Relaxed structures: Ga2Al4N5As

In Ga2Al4N5As, a fraction x of the Ga atoms was replaced by In. Every composition used one cell of 12 atoms with 2 of these sites, and the atoms and the lattice relaxed.

Ga2Al4N5As (Cm), relaxed in SOGGA11 (VASP):
{"group": "Cm", "cell": {"a": 17.297, "b": 3.24, "c": 5.266, "beta": 90.51}, "sites": [["Al", "2a", 0.054, 0.5, 0.9858], ["Al", "2a", 0.1992, 0, 0.9789], ["Al", "2a", 0.4115, 0.5, 0.9793], ["Al", "2a", 0.4471, 0, 0.4871], ["As", "2a", 0.2835, 0.5, 0.1303], ["Ga", "2a", 0.1068, 0, 0.4877], ["Ga", "2a", 0.2791, 0.5, 0.5773], ["N", "2a", 0.0524, 0.5, 0.6183], ["N", "2a", 0.1002, 0, 0.1066], ["N", "2a", 0.2127, 0, 0.6317], ["N", "2a", 0.4, 0.5, 0.6202], ["N", "2a", 0.4535, 0, 0.1167]]}

Ga2Al4N5As (Cm), relaxed in HSE06 (our DFT code):
{"group": "Cm", "cell": {"a": 17.199, "b": 3.26, "c": 5.261, "beta": 90.46}, "sites": [["Al", "2a", 0.0543, 0.5, 0.9881], ["Al", "2a", 0.2011, 0, 0.9804], ["Al", "2a", 0.41, 0.5, 0.9806], ["Al", "2a", 0.447, 0, 0.4879], ["As", "2a", 0.2825, 0.5, 0.1299], ["Ga", "2a", 0.1072, 0, 0.488], ["Ga", "2a", 0.2781, 0.5, 0.5717], ["N", "2a", 0.0531, 0.5, 0.6181], ["N", "2a", 0.1009, 0, 0.1069], ["N", "2a", 0.2135, 0, 0.6319], ["N", "2a", 0.3994, 0.5, 0.6201], ["N", "2a", 0.453, 0, 0.1163]]}

Ga2Al4N5As (Cm), relaxed in HISS (our DFT code):
{"group": "Cm", "cell": {"a": 17.089, "b": 3.244, "c": 5.237, "beta": 90.46}, "sites": [["Al", "2a", 0.0544, 0.5, 0.9888], ["Al", "2a", 0.2013, 0, 0.9802], ["Al", "2a", 0.4096, 0.5, 0.981], ["Al", "2a", 0.4469, 0, 0.4882], ["As", "2a", 0.2823, 0.5, 0.1299], ["Ga", "2a", 0.1074, 0, 0.4881], ["Ga", "2a", 0.278, 0.5, 0.5696], ["N", "2a", 0.0535, 0.5, 0.6179], ["N", "2a", 0.1011, 0, 0.1077], ["N", "2a", 0.2137, 0, 0.6319], ["N", "2a", 0.3989, 0.5, 0.6206], ["N", "2a", 0.4529, 0, 0.1161]]}

InGaAl4N5As (Cm), relaxed in PBEsol (our DFT code):
{"group": "Cm", "cell": {"a": 18.036, "b": 3.258, "c": 5.292, "beta": 90.47}, "sites": [["Al", "2a", 0.0535, 0.5, 0.9873], ["Al", "2a", 0.1957, 0, 0.9815], ["Al", "2a", 0.4148, 0.5, 0.978], ["Al", "2a", 0.4518, 0, 0.4905], ["As", "2a", 0.2853, 0.5, 0.1068], ["Ga", "2a", 0.1026, 0, 0.4918], ["In", "2a", 0.2795, 0.5, 0.5801], ["N", "2a", 0.0518, 0.5, 0.6202], ["N", "2a", 0.0998, 0, 0.1108], ["N", "2a", 0.2008, 0, 0.6346], ["N", "2a", 0.4095, 0.5, 0.6205], ["N", "2a", 0.455, 0, 0.118]]}

InGaAl4N5As (Cm), relaxed in SOGGA11 (VASP):
{"group": "Cm", "cell": {"a": 17.971, "b": 3.269, "c": 5.287, "beta": 90.43}, "sites": [["Al", "2a", 0.0532, 0.5, 0.9857], ["Al", "2a", 0.1946, 0, 0.9808], ["Al", "2a", 0.4154, 0.5, 0.981], ["Al", "2a", 0.452, 0, 0.4916], ["As", "2a", 0.2846, 0.5, 0.1045], ["Ga", "2a", 0.1027, 0, 0.4898], ["In", "2a", 0.2807, 0.5, 0.5806], ["N", "2a", 0.0519, 0.5, 0.6203], ["N", "2a", 0.0988, 0, 0.1086], ["N", "2a", 0.2011, 0, 0.635], ["N", "2a", 0.4099, 0.5, 0.6226], ["N", "2a", 0.4551, 0, 0.1194]]}

InGaAl4N5As (Cm), relaxed in HSE06 (our DFT code):
{"group": "Cm", "cell": {"a": 17.778, "b": 3.3, "c": 5.271, "beta": 90.45}, "sites": [["Al", "2a", 0.0539, 0.5, 0.9884], ["Al", "2a", 0.1975, 0, 0.9836], ["Al", "2a", 0.4136, 0.5, 0.9809], ["Al", "2a", 0.4513, 0, 0.4907], ["As", "2a", 0.2836, 0.5, 0.1057], ["Ga", "2a", 0.1032, 0, 0.4915], ["In", "2a", 0.2793, 0.5, 0.5769], ["N", "2a", 0.0524, 0.5, 0.62], ["N", "2a", 0.0998, 0, 0.1092], ["N", "2a", 0.2027, 0, 0.6352], ["N", "2a", 0.4083, 0.5, 0.6205], ["N", "2a", 0.4544, 0, 0.1173]]}

InGaAl4N5As (Cm), relaxed in HISS (our DFT code):
{"group": "Cm", "cell": {"a": 17.666, "b": 3.285, "c": 5.243, "beta": 90.45}, "sites": [["Al", "2a", 0.0539, 0.5, 0.9889], ["Al", "2a", 0.1977, 0, 0.9836], ["Al", "2a", 0.4133, 0.5, 0.9812], ["Al", "2a", 0.4513, 0, 0.4909], ["As", "2a", 0.2834, 0.5, 0.1059], ["Ga", "2a", 0.1034, 0, 0.4917], ["In", "2a", 0.2791, 0.5, 0.576], ["N", "2a", 0.0527, 0.5, 0.6195], ["N", "2a", 0.1, 0, 0.1098], ["N", "2a", 0.203, 0, 0.6351], ["N", "2a", 0.4078, 0.5, 0.6206], ["N", "2a", 0.4543, 0, 0.1168]]}

In2Al4N5As (Cm), relaxed in PBEsol (our DFT code):
{"group": "Cm", "cell": {"a": 18.063, "b": 3.335, "c": 5.427, "beta": 90.07}, "sites": [["Al", "2a", 0.0513, 0.5, 0.019], ["Al", "2a", 0.1989, 0, 0.0205], ["Al", "2a", 0.413, 0.5, 0.0161], ["Al", "2a", 0.4484, 0, 0.5066], ["As", "2a", 0.2833, 0.5, 0.8857], ["In", "2a", 0.1047, 0, 0.5157], ["In", "2a", 0.2843, 0.5, 0.4217], ["N", "2a", 0.0445, 0.5, 0.3692], ["N", "2a", 0.0994, 0, 0.9202], ["N", "2a", 0.2115, 0, 0.3566], ["N", "2a", 0.4073, 0.5, 0.372], ["N", "2a", 0.4534, 0, 0.8766]]}

In2Al4N5As (Cm), relaxed in SOGGA11 (VASP):
{"group": "Cm", "cell": {"a": 18.108, "b": 3.334, "c": 5.426, "beta": 90.2}, "sites": [["Al", "2a", 0.0511, 0.5, 0.0205], ["Al", "2a", 0.1975, 0, 0.0223], ["Al", "2a", 0.4143, 0.5, 0.0157], ["Al", "2a", 0.4486, 0, 0.5051], ["As", "2a", 0.2832, 0.5, 0.8877], ["In", "2a", 0.1045, 0, 0.5164], ["In", "2a", 0.2851, 0.5, 0.4187], ["N", "2a", 0.0439, 0.5, 0.3681], ["N", "2a", 0.0987, 0, 0.9232], ["N", "2a", 0.2111, 0, 0.3559], ["N", "2a", 0.4082, 0.5, 0.3709], ["N", "2a", 0.4538, 0, 0.8755]]}

In2Al4N5As (Cm), relaxed in HSE06 (our DFT code):
{"group": "Cm", "cell": {"a": 17.942, "b": 3.356, "c": 5.407, "beta": 90.07}, "sites": [["Al", "2a", 0.0515, 0.5, 0.0191], ["Al", "2a", 0.1998, 0, 0.0203], ["Al", "2a", 0.4123, 0.5, 0.0144], ["Al", "2a", 0.4486, 0, 0.5053], ["As", "2a", 0.2822, 0.5, 0.8866], ["In", "2a", 0.1047, 0, 0.5155], ["In", "2a", 0.2837, 0.5, 0.4232], ["N", "2a", 0.0452, 0.5, 0.3701], ["N", "2a", 0.0996, 0, 0.9206], ["N", "2a", 0.2119, 0, 0.3567], ["N", "2a", 0.4071, 0.5, 0.3716], ["N", "2a", 0.4533, 0, 0.8768]]}
